Relaxed structures: Al

In pure Al, a fraction x of the Al atoms was replaced by Co. Every composition used one cell of 4 atoms, and the atoms and the lattice relaxed.

Al (Fm-3m), relaxed in optB88-vdW (VASP):
{"group": "Fm-3m", "cell": {"a": 4.056}, "sites": [["Al", "4a", 0, 0, 0]]}

Al3Co (Pm-3m), relaxed in optB88-vdW (VASP):
{"group": "Pm-3m", "cell": {"a": 3.789}, "sites": [["Al", "3c", 0, 0.5, 0.5], ["Co", "1a", 0, 0, 0]]}

AlCo (started in Pm-3m), relaxed in optB88-vdW (VASP):
{"group": "P4/mmm", "cell": {"a": 2.844, "c": 2.843}, "sites": [["Al", "1d", 0.5, 0.5, 0.5], ["Co", "1a", 0, 0, 0]]}

AlCo3 (Pm-3m), spin-polarized, relaxed in PBEsol (GPAW):
{"group": "Pm-3m", "cell": {"a": 3.538}, "sites": [["Al", "1b", 0.5, 0.5, 0.5], ["Co", "3d", 0, 0, 0.5]]}

AlCo3 (Pm-3m), spin-polarized, relaxed in optB88-vdW (VASP):
{"group": "Pm-3m", "cell": {"a": 3.563}, "sites": [["Al", "1b", 0.5, 0.5, 0.5], ["Co", "3d", 0, 0, 0.5]]}

Co (Fm-3m), spin-polarized, relaxed in optB88-vdW (VASP):
{"group": "Fm-3m", "cell": {"a": 3.504}, "sites": [["Co", "4a", 0, 0, 0]]}
